Crystal record: KNaZnCdSbP (P3m1)

This crystal was derived from KNaCd2Sb2 (P-3m1) by making a 1 + 1 superlattice of Sb and Bi (0001) planes (on the ordered crystal's own axes), then replacing 50% of the Cd by Zn in an ordered pattern, then replacing Bi by P.

VASP relaxed the cell in r2SCAN, with PBE PAW potentials (Na_pv, P, K_sv, Zn, Cd, Sb), a 450 eV cutoff, Gaussian smearing of 0.1 eV. That geometry also served for G0W0@HSE06 (VASP). A copy was also relaxed with PBEsol (VASP).

Computing times, on virtual CPUs of a shared Intel Xeon server
Method | k-points | One run
r2SCAN (VASP) | 9×9×4 | not given
PBEsol (VASP) | 9×9×4 | not given
r2SCAN+D3(BJ) (GPAW) | 9×9×4 | 4.8 min on 6 CPUs
mTASK (VASP) | 9×9×4 | not given
HSE06 (VASP) | 8×8×4 | not given
G0W0@HSE06 (VASP) | 4×4×2 | not given
evGW@r2SCAN (VASP) | 4×4×2 | not given
One run is the wall time to compute the 6-atom cell from scratch, at fixed geometry with those k-points, plus any analysis of its bands, orbitals and charges, which differs between methods. HSE06 (VASP) takes its exact exchange from every second k-point along each axis.

The G0W0@HSE06 gap is rough, as its basis and k-mesh aren't fully converged. Spin-orbit coupling is left out of the properties listed below, though the crystal holds Sb. The formation energy's elemental references include orthorhombic P. Optical values are for the mean permittivity over polarisations, from direct transitions, broadened by 0.1 eV or more, and lack excitons, local fields and phonons. They have a k-mesh of their own (14×14×6), which can leave them a few per cent off. For G0W0@HSE06 they come from the transitions of r2SCAN, all moved by the difference between the direct gaps, which can jump by a few tenths of an eV where that gap changes its k-point or its bands. The onset of absorption is not the band gap. In tests on known crystals, it was typically 23% too low in PBEsol and 8% too low in r2SCAN.

Property | r2SCAN | G0W0@HSE06 | PBEsol
Band gap (eV) | 0.57 | 1.14 | 0.17
Formation energy (eV/atom) | −0.447 | n/a | −0.309
Volume per atom (Å³) | 26.60 | n/a | 26.08
Onset of strong absorption (10 per μm), in eV | 1.78 | 2.11 | 1.50

In r2SCAN the gap is direct; the valence edge is mainly Sb p and Zn p; the conduction edge is mainly Cd s and P s. evGW@r2SCAN tends to overestimate gaps. The self-consistent evGW@r2SCAN in the program VASP gives a band gap of 1.11 eV.

The crystal is trigonal (P3m1). Its primitive cell in extended XYZ format, in Å:
6
Lattice="4.4418 0 0 -2.2209 3.8467 -0.0001 0 0.0001 9.3405" pbc="T T T"
Na 0 0 4.758
K 0 0 9.222
Zn 2.221 1.282 2.667
Cd 0 2.565 6.673
P 2.221 1.282 6.837
Sb 0 2.564 2.534